Triclinic LaLu3W6O24 from first principles

This crystal was modelled from La2W3O12 (C2/c) by replacing 75% of the La by Lu in an ordered pattern.

Method
VASP relaxed the cell in r2SCAN, with PBE PAW potentials (O, La, Lu, W_sv), a 520 eV cutoff, Gaussian smearing of 0.02 eV. That geometry also served for the hybrid HSE06 (VASP).

Computing times, on virtual CPUs of a shared AMD EPYC server
Method | k-points | One run
r2SCAN (VASP) | 3×3×2 | 4.8 min on 16 CPUs
HSE06 (VASP) | 2×2×1 | 13 min on 16 CPUs
One run is the wall time to compute the 34-atom cell from scratch, at fixed geometry with those k-points, plus any analysis of its bands, orbitals and charges, which differs between methods.

Spin-orbit coupling is left out of the properties listed below, though the crystal holds W. Optical values are for the mean permittivity over polarisations, from direct transitions, broadened by 0.1 eV or more, and lack excitons, local fields and phonons. They have a k-mesh of their own (4×4×4), which can leave them a few per cent off. For HSE06 they come from the transitions of r2SCAN, all moved by the difference between the direct gaps, which can jump by a few tenths of an eV where that gap changes its k-point or its bands. The onset of absorption is not the band gap. In tests on known crystals, it was typically 23% too low in PBEsol and 8% too low in r2SCAN, but 9% too high with the hybrid HSE06.

Properties
Method | Band gap (eV) | Formation energy (eV/atom) | Volume per atom (Å³) | Onset of strong absorption (10 per μm), in eV
r2SCAN | 4.05 | −2.837 | 13.58 | 4.41
HSE06 | 5.13 | n/a | n/a | 5.46

In r2SCAN the gap is indirect; the valence edge is mainly O p; the conduction edge is mainly W d.

Stability
Its r2SCAN energy of mixing from La2W3O12 and Lu2W3O12 in the C2/c structure is +8 meV/atom.

Structure
The crystal is triclinic (P1). Its primitive cell in extended XYZ format, in Å:
34
Lattice="3.8103 -5.6672 -0.0474 3.8059 5.6639 -0.016 -3.8446 0.0314 10.732" pbc="T T T"
O 2.385 -5.259 4.086
O 1.33 5.144 6.485
O 3.242 -5.164 1.063
O 0.425 5.237 9.634
O 2.652 -2.244 4.766
O 1.236 2.381 5.775
O 3.03 -2.285 0.413
O 0.69 2.245 10.318
O 1.055 -3.271 9.929
O 2.679 3.272 0.801
O 0.745 -3.154 6.138
O 3.048 3.279 4.397
O 1.223 -0.342 10.044
O 2.487 0.342 0.724
O 0.742 -0.343 5.86
O 3.257 0.389 4.673
O 4.262 -3.308 2.962
O -0.482 3.33 7.845
O 1.431 -3.234 2.363
O 2.292 3.322 8.44
O 4.744 -0.82 2.113
O -1.097 0.702 8.684
O 0.941 -0.707 3.065
O 2.888 0.857 7.497
La -0.889 1.423 6.384
Lu 4.738 -1.438 4.29
Lu 2.758 1.459 9.711
Lu 0.972 -1.449 0.955
W 0.919 4.379 8.093
W 2.835 -4.3 2.607
W 4.767 -1.627 0.509
W -1.046 1.605 10.244
W 0.935 -1.585 4.633
W 2.924 1.641 5.866